Relaxed structures: TaWCo9Cu

In TaWCo9Cu, one Ta atom in 4 was replaced by Ti, Zr or Nb. All runs used one cell of 48 atoms, in which the atoms and the lattice relaxed.

Ti substituting for Ta in TaWCo9Cu (R3m), 1 in 4, spin-polarized, relaxed in r2SCAN (doubtful):
{"group": "R3m", "cell": {"a": 10.132, "c": 18.578}, "sites": [["Co", "9b", 0.082, 0.1641, 0.6678], ["Co", "9b", 0.0822, 0.1645, 0.4413], ["Co", "9b", 0.0849, 0.1699, 0.8905], ["Co", "9b", 0.1642, 0.0821, 0.5572], ["Co", "9b", 0.1675, 0.0838, 0.1088], ["Co", "9b", 0.168, 0.084, 0.3335], ["Co", "18c", 0.0024, 0.2511, 0.0013], ["Co", "18c", 0.0025, 0.2513, 0.7748], ["Co", "18c", 0.0858, 0.4172, 0.8906], ["Cu", "3a", 0, 0, 0.9983], ["Cu", "9b", 0.1667, 0.3334, 0.332], ["Ta", "9b", 0.0001, 0.5, 0.2183], ["Ti", "3a", 0, 0, 0.2185], ["W", "3a", 0, 0, 0.7842], ["W", "9b", 0.1669, 0.3338, 0.1169]]}

Ti substituting for Ta in TaWCo9Cu (R3m), 1 in 4, spin-polarized, relaxed in PBEsol:
{"group": "R3m", "cell": {"a": 10.085, "c": 18.308}, "sites": [["Co", "9b", 0.0813, 0.1625, 0.4423], ["Co", "9b", 0.0822, 0.1644, 0.668], ["Co", "9b", 0.0859, 0.1718, 0.8894], ["Co", "9b", 0.162, 0.081, 0.5558], ["Co", "9b", 0.1675, 0.0838, 0.3336], ["Co", "9b", 0.1686, 0.0843, 0.1098], ["Co", "18c", 0.0022, 0.251, 0.0014], ["Co", "18c", 0.0045, 0.2524, 0.776], ["Co", "18c", 0.0871, 0.4162, 0.8893], ["Cu", "3a", 0, 0, 0.9988], ["Cu", "9b", 0, 0.5, 0.9988], ["Ta", "9b", 0.0001, 0.5, 0.2191], ["Ti", "3a", 0, 0, 0.219], ["W", "3a", 0, 0, 0.7832], ["W", "9b", 0.1668, 0.3335, 0.1162]]}

Zr substituting for Ta in TaWCo9Cu (R3m), 1 in 4, spin-polarized, relaxed in r2SCAN:
{"group": "R3m", "cell": {"a": 10.164, "c": 18.653}, "sites": [["Co", "9b", 0.082, 0.1641, 0.6674], ["Co", "9b", 0.0822, 0.1645, 0.4417], ["Co", "9b", 0.0841, 0.1682, 0.8898], ["Co", "9b", 0.164, 0.082, 0.5573], ["Co", "9b", 0.1702, 0.0851, 0.1062], ["Co", "9b", 0.1738, 0.0869, 0.3371], ["Co", "18c", 0.0019, 0.2509, 0.7742], ["Co", "18c", 0.0026, 0.2506, 0.001], ["Co", "18c", 0.0815, 0.4117, 0.8909], ["Cu", "3a", 0, 0, 0.9976], ["Cu", "9b", 0.0014, 0.5007, 0.9982], ["Ta", "9b", 0.1668, 0.3336, 0.5513], ["W", "3a", 0, 0, 0.7834], ["W", "9b", 0.0014, 0.5007, 0.7849], ["Zr", "3a", 0, 0, 0.2203]]}

Zr substituting for Ta in TaWCo9Cu (R3m), 1 in 4, spin-polarized, relaxed in PBEsol:
{"group": "R3m", "cell": {"a": 10.118, "c": 18.369}, "sites": [["Co", "9b", 0.0814, 0.1627, 0.4428], ["Co", "9b", 0.0822, 0.1644, 0.6677], ["Co", "9b", 0.0853, 0.1706, 0.8887], ["Co", "9b", 0.1617, 0.0809, 0.556], ["Co", "9b", 0.1719, 0.0859, 0.1076], ["Co", "9b", 0.1732, 0.0866, 0.3369], ["Co", "18c", 0.0021, 0.2507, 0.0013], ["Co", "18c", 0.0037, 0.2517, 0.7754], ["Co", "18c", 0.0832, 0.4108, 0.8892], ["Cu", "3a", 0, 0, 0.9982], ["Cu", "9b", 0.0011, 0.5006, 0.9983], ["Ta", "9b", 0.1668, 0.3336, 0.5524], ["W", "3a", 0, 0, 0.7827], ["W", "9b", 0.0012, 0.5006, 0.784], ["Zr", "3a", 0, 0, 0.2211]]}

Nb substituting for Ta in TaWCo9Cu (R3m), 1 in 4, spin-polarized, relaxed in r2SCAN:
{"group": "R3m", "cell": {"a": 10.147, "c": 18.589}, "sites": [["Co", "9b", 0.0821, 0.1642, 0.6677], ["Co", "9b", 0.0822, 0.1644, 0.4414], ["Co", "9b", 0.0844, 0.1688, 0.8906], ["Co", "9b", 0.1644, 0.0822, 0.5573], ["Co", "9b", 0.169, 0.0845, 0.1082], ["Co", "9b", 0.1695, 0.0848, 0.3346], ["Co", "18c", 0.0021, 0.251, 0.7747], ["Co", "18c", 0.0025, 0.2512, 0.0011], ["Co", "18c", 0.0844, 0.4153, 0.8906], ["Cu", "3a", 0, 0, 0.9988], ["Cu", "9b", 0.0002, 0.5001, 0.9986], ["Nb", "3a", 0, 0, 0.218], ["Ta", "9b", 0.1667, 0.3333, 0.5514], ["W", "3a", 0, 0, 0.7839], ["W", "9b", 0.0003, 0.5001, 0.784]]}

Nb substituting for Ta in TaWCo9Cu (R3m), 1 in 4, spin-polarized, relaxed in PBEsol:
{"group": "R3m", "cell": {"a": 10.099, "c": 18.329}, "sites": [["Co", "9b", 0.0813, 0.1625, 0.4424], ["Co", "9b", 0.0822, 0.1644, 0.6679], ["Co", "9b", 0.0857, 0.1714, 0.8892], ["Co", "9b", 0.1619, 0.081, 0.5559], ["Co", "9b", 0.169, 0.0845, 0.3347], ["Co", "9b", 0.1708, 0.0854, 0.1093], ["Co", "18c", 0.0023, 0.2512, 0.0013], ["Co", "18c", 0.0041, 0.252, 0.7758], ["Co", "18c", 0.0858, 0.4142, 0.8892], ["Cu", "3a", 0, 0, 0.9988], ["Cu", "9b", 0.0002, 0.5001, 0.9987], ["Nb", "3a", 0, 0, 0.219], ["Ta", "9b", 0.1667, 0.3333, 0.5525], ["W", "3a", 0, 0, 0.7831], ["W", "9b", 0.0002, 0.5001, 0.7832]]}
